Relaxed structures: Al3AsSb2

A uniaxial stress strained Al3AsSb2 along [001]. Positive strain is tensile. Indices refer to the conventional cell of the ordered crystal (I-4m2). The atoms and the rest of the lattice relaxed, so that the only stress is the imposed one.

Al3AsSb2 (I-4m2), relaxed in r2SCAN (VASP):
{"group": "I-4m2", "cell": {"a": 4.256, "c": 18.021}, "sites": [["Al", "2a", 0, 0, 0], ["Al", "4e", 0, 0, 0.3248], ["As", "2d", 0, 0.5, 0.75], ["Sb", "4f", 0, 0.5, 0.0876]]}

Al3AsSb2 (I-4m2), relaxed in r2SCAN+rVV10 (VASP):
{"group": "I-4m2", "cell": {"a": 4.246, "c": 17.974}, "sites": [["Al", "2a", 0, 0, 0], ["Al", "4e", 0, 0, 0.3247], ["As", "2d", 0, 0.5, 0.75], ["Sb", "4f", 0, 0.5, 0.0877]]}

Al3AsSb2 (I-4m2), -3% uniaxial strain along [001], relaxed in r2SCAN (VASP):
{"group": "I-4m2", "cell": {"a": 4.299, "c": 17.48}, "sites": [["Al", "2a", 0, 0, 0], ["Al", "4e", 0, 0, 0.3244], ["As", "2d", 0, 0.5, 0.75], ["Sb", "4f", 0, 0.5, 0.0879]]}

Al3AsSb2 (I-4m2), -3% uniaxial strain along [001], relaxed in PBEsol (VASP):
{"group": "I-4m2", "cell": {"a": 4.297, "c": 17.433}, "sites": [["Al", "2a", 0, 0, 0], ["Al", "4e", 0, 0, 0.3244], ["As", "2d", 0, 0.5, 0.75], ["Sb", "4f", 0, 0.5, 0.0879]]}

Al3AsSb2 (I-4m2), -3% uniaxial strain along [001], relaxed in PBEsol+D3(BJ) (GPAW):
{"group": "I-4m2", "cell": {"a": 4.251, "c": 17.235}, "sites": [["Al", "2a", 0, 0, 0], ["Al", "4e", 0, 0, 0.3245], ["As", "2d", 0, 0.5, 0.75], ["Sb", "4f", 0, 0.5, 0.0879]]}

Al3AsSb2 (I-4m2), -3% uniaxial strain along [001], relaxed in r2SCAN+rVV10 (VASP):
{"group": "I-4m2", "cell": {"a": 4.29, "c": 17.435}, "sites": [["Al", "2a", 0, 0, 0], ["Al", "4e", 0, 0, 0.3243], ["As", "2d", 0, 0.5, 0.75], ["Sb", "4f", 0, 0.5, 0.0879]]}

Al3AsSb2 (I-4m2), -1.5% uniaxial strain along [001], relaxed in r2SCAN (VASP):
{"group": "I-4m2", "cell": {"a": 4.277, "c": 17.75}, "sites": [["Al", "2a", 0, 0, 0], ["Al", "4e", 0, 0, 0.3246], ["As", "2d", 0, 0.5, 0.75], ["Sb", "4f", 0, 0.5, 0.0877]]}

Al3AsSb2 (I-4m2), -1.5% uniaxial strain along [001], relaxed in PBEsol (VASP):
{"group": "I-4m2", "cell": {"a": 4.274, "c": 17.703}, "sites": [["Al", "2a", 0, 0, 0], ["Al", "4e", 0, 0, 0.3246], ["As", "2d", 0, 0.5, 0.75], ["Sb", "4f", 0, 0.5, 0.0878]]}

Al3AsSb2 (I-4m2), -1.5% uniaxial strain along [001], relaxed in PBEsol+D3(BJ) (GPAW):
{"group": "I-4m2", "cell": {"a": 4.228, "c": 17.502}, "sites": [["Al", "2a", 0, 0, 0], ["Al", "4e", 0, 0, 0.3247], ["As", "2d", 0, 0.5, 0.75], ["Sb", "4f", 0, 0.5, 0.0877]]}

Al3AsSb2 (I-4m2), -1.5% uniaxial strain along [001], relaxed in r2SCAN+rVV10 (VASP):
{"group": "I-4m2", "cell": {"a": 4.268, "c": 17.705}, "sites": [["Al", "2a", 0, 0, 0], ["Al", "4e", 0, 0, 0.3245], ["As", "2d", 0, 0.5, 0.75], ["Sb", "4f", 0, 0.5, 0.0878]]}

Al3AsSb2 (I-4m2), +1.5% uniaxial strain along [001], relaxed in r2SCAN (VASP):
{"group": "I-4m2", "cell": {"a": 4.236, "c": 18.291}, "sites": [["Al", "2a", 0, 0, 0], ["Al", "4e", 0, 0, 0.3249], ["As", "2d", 0, 0.5, 0.75], ["Sb", "4f", 0, 0.5, 0.0875]]}

Al3AsSb2 (I-4m2), +1.5% uniaxial strain along [001], relaxed in PBEsol (VASP):
{"group": "I-4m2", "cell": {"a": 4.232, "c": 18.242}, "sites": [["Al", "2a", 0, 0, 0], ["Al", "4e", 0, 0, 0.3249], ["As", "2d", 0, 0.5, 0.75], ["Sb", "4f", 0, 0.5, 0.0875]]}

Al3AsSb2 (I-4m2), +1.5% uniaxial strain along [001], relaxed in PBEsol+D3(BJ) (GPAW):
{"group": "I-4m2", "cell": {"a": 4.185, "c": 18.035}, "sites": [["Al", "2a", 0, 0, 0], ["Al", "4e", 0, 0, 0.3251], ["As", "2d", 0, 0.5, 0.75], ["Sb", "4f", 0, 0.5, 0.0875]]}

Al3AsSb2 (I-4m2), +1.5% uniaxial strain along [001], relaxed in r2SCAN+rVV10 (VASP):
{"group": "I-4m2", "cell": {"a": 4.226, "c": 18.244}, "sites": [["Al", "2a", 0, 0, 0], ["Al", "4e", 0, 0, 0.3248], ["As", "2d", 0, 0.5, 0.75], ["Sb", "4f", 0, 0.5, 0.0876]]}

Al3AsSb2 (I-4m2), +3% uniaxial strain along [001], relaxed in r2SCAN (VASP):
{"group": "I-4m2", "cell": {"a": 4.217, "c": 18.561}, "sites": [["Al", "2a", 0, 0, 0], ["Al", "4e", 0, 0, 0.3251], ["As", "2d", 0, 0.5, 0.75], ["Sb", "4f", 0, 0.5, 0.0874]]}

Al3AsSb2 (I-4m2), +3% uniaxial strain along [001], relaxed in PBEsol (VASP):
{"group": "I-4m2", "cell": {"a": 4.212, "c": 18.512}, "sites": [["Al", "2a", 0, 0, 0], ["Al", "4e", 0, 0, 0.3251], ["As", "2d", 0, 0.5, 0.75], ["Sb", "4f", 0, 0.5, 0.0874]]}

Al3AsSb2 (I-4m2), +3% uniaxial strain along [001], relaxed in PBEsol+D3(BJ) (GPAW):
{"group": "I-4m2", "cell": {"a": 4.164, "c": 18.301}, "sites": [["Al", "2a", 0, 0, 0], ["Al", "4e", 0, 0, 0.3252], ["As", "2d", 0, 0.5, 0.75], ["Sb", "4f", 0, 0.5, 0.0874]]}

Al3AsSb2 (I-4m2), +3% uniaxial strain along [001], relaxed in r2SCAN+rVV10 (VASP):
{"group": "I-4m2", "cell": {"a": 4.207, "c": 18.514}, "sites": [["Al", "2a", 0, 0, 0], ["Al", "4e", 0, 0, 0.325], ["As", "2d", 0, 0.5, 0.75], ["Sb", "4f", 0, 0.5, 0.0875]]}

Al3AsSb2 (I-4m2), +3% uniaxial strain along [001], other dimensions held, relaxed in r2SCAN (VASP):
{"group": "I-4m2", "cell": {"a": 4.256, "c": 18.561}, "sites": [["Al", "2a", 0, 0, 0], ["Al", "4e", 0, 0, 0.3251], ["As", "2d", 0, 0.5, 0.75], ["Sb", "4f", 0, 0.5, 0.0874]]}

Al3AsSb2 (I-4m2), +3% uniaxial strain along [001], other dimensions held, relaxed in PBEsol (VASP):
{"group": "I-4m2", "cell": {"a": 4.253, "c": 18.512}, "sites": [["Al", "2a", 0, 0, 0], ["Al", "4e", 0, 0, 0.3251], ["As", "2d", 0, 0.5, 0.75], ["Sb", "4f", 0, 0.5, 0.0874]]}

Al3AsSb2 (I-4m2), +3% uniaxial strain along [001], other dimensions held, relaxed in PBEsol+D3(BJ) (GPAW):
{"group": "I-4m2", "cell": {"a": 4.206, "c": 18.301}, "sites": [["Al", "2a", 0, 0, 0], ["Al", "4e", 0, 0, 0.3253], ["As", "2d", 0, 0.5, 0.75], ["Sb", "4f", 0, 0.5, 0.0874]]}

Al3AsSb2 (I-4m2), +3% uniaxial strain along [001], other dimensions held, relaxed in r2SCAN+rVV10 (VASP):
{"group": "I-4m2", "cell": {"a": 4.246, "c": 18.514}, "sites": [["Al", "2a", 0, 0, 0], ["Al", "4e", 0, 0, 0.325], ["As", "2d", 0, 0.5, 0.75], ["Sb", "4f", 0, 0.5, 0.0875]]}
